Relaxed structures: Ti4CrN5

Hydrostatic pressure was applied to Ti4CrN5. The atoms and the lattice relaxed at each pressure.

Ti4CrN5 (R-3m), spin-polarized, relaxed in PBE (VASP):
{"group": "R-3m", "cell": {"a": 3.003, "c": 36.205}, "sites": [["Cr", "3a", 0, 0, 0], ["N", "3b", 0, 0, 0.5], ["N", "6c", 0, 0, 0.0987], ["N", "6c", 0, 0, 0.3019], ["Ti", "6c", 0, 0, 0.2005], ["Ti", "6c", 0, 0, 0.3984]]}

Ti4CrN5 (R-3m), at 3 GPa, spin-polarized, relaxed in PBE (VASP):
{"group": "R-3m", "cell": {"a": 2.993, "c": 36.054}, "sites": [["Cr", "3a", 0, 0, 0], ["N", "3b", 0, 0, 0.5], ["N", "6c", 0, 0, 0.0987], ["N", "6c", 0, 0, 0.3019], ["Ti", "6c", 0, 0, 0.2005], ["Ti", "6c", 0, 0, 0.3983]]}

Ti4CrN5 (R-3m), at 6 GPa, spin-polarized, relaxed in PBE (VASP):
{"group": "R-3m", "cell": {"a": 2.984, "c": 35.912}, "sites": [["Cr", "3a", 0, 0, 0], ["N", "3b", 0, 0, 0.5], ["N", "6c", 0, 0, 0.0987], ["N", "6c", 0, 0, 0.302], ["Ti", "6c", 0, 0, 0.2005], ["Ti", "6c", 0, 0, 0.3983]]}

Ti4CrN5 (R-3m), at 12 GPa, spin-polarized, relaxed in PBE (VASP):
{"group": "R-3m", "cell": {"a": 2.965, "c": 35.649}, "sites": [["Cr", "3a", 0, 0, 0], ["N", "3b", 0, 0, 0.5], ["N", "6c", 0, 0, 0.0986], ["N", "6c", 0, 0, 0.302], ["Ti", "6c", 0, 0, 0.2005], ["Ti", "6c", 0, 0, 0.3981]]}
